Relaxed structures: BaSrPdO3

In BaSrPdO3 at 3 GPa, every Pd atom was replaced by Cr, Co, Ni or Zn. Each began in the structure of BaSrPdO3, and the atoms and the lattice relaxed at 3 GPa within its symmetry.

BaSrCrO3 (Imm2), at 3 GPa, spin-polarized, relaxed in PBEsol (VASP):
{"group": "Imm2", "cell": {"a": 3.733, "b": 3.817, "c": 12.924}, "sites": [["Ba", "2b", 0, 0.5, 0.3512], ["Cr", "2b", 0, 0.5, 0.0008], ["O", "2a", 0, 0, 0.005], ["O", "2b", 0, 0.5, 0.1507], ["O", "2b", 0, 0.5, 0.8459], ["Sr", "2b", 0, 0.5, 0.6463]]}

BaSrCoO3 (Imm2), at 3 GPa, spin-polarized, relaxed in PBEsol (VASP):
{"group": "Imm2", "cell": {"a": 3.749, "b": 3.752, "c": 12.623}, "sites": [["Ba", "2b", 0, 0.5, 0.3539], ["Co", "2b", 0, 0.5, 0.0002], ["O", "2a", 0, 0, 0.0061], ["O", "2b", 0, 0.5, 0.149], ["O", "2b", 0, 0.5, 0.8468], ["Sr", "2b", 0, 0.5, 0.6441]]}

BaSrNiO3 (Imm2), at 3 GPa, spin-polarized, relaxed in PBEsol (VASP):
{"group": "Imm2", "cell": {"a": 3.713, "b": 3.808, "c": 12.564}, "sites": [["Ba", "2b", 0, 0.5, 0.3536], ["Ni", "2b", 0, 0.5, 0.9988], ["O", "2a", 0, 0, 0.009], ["O", "2b", 0, 0.5, 0.1482], ["O", "2b", 0, 0.5, 0.8462], ["Sr", "2b", 0, 0.5, 0.6441]]}

BaSrZnO3 (Imm2), at 3 GPa, relaxed in PBEsol (VASP):
{"group": "Imm2", "cell": {"a": 3.555, "b": 4.102, "c": 12.92}, "sites": [["Ba", "2b", 0, 0.5, 0.3505], ["O", "2a", 0, 0, 0.0068], ["O", "2b", 0, 0.5, 0.1519], ["O", "2b", 0, 0.5, 0.8443], ["Sr", "2b", 0, 0.5, 0.6468], ["Zn", "2b", 0, 0.5, 0.9997]]}
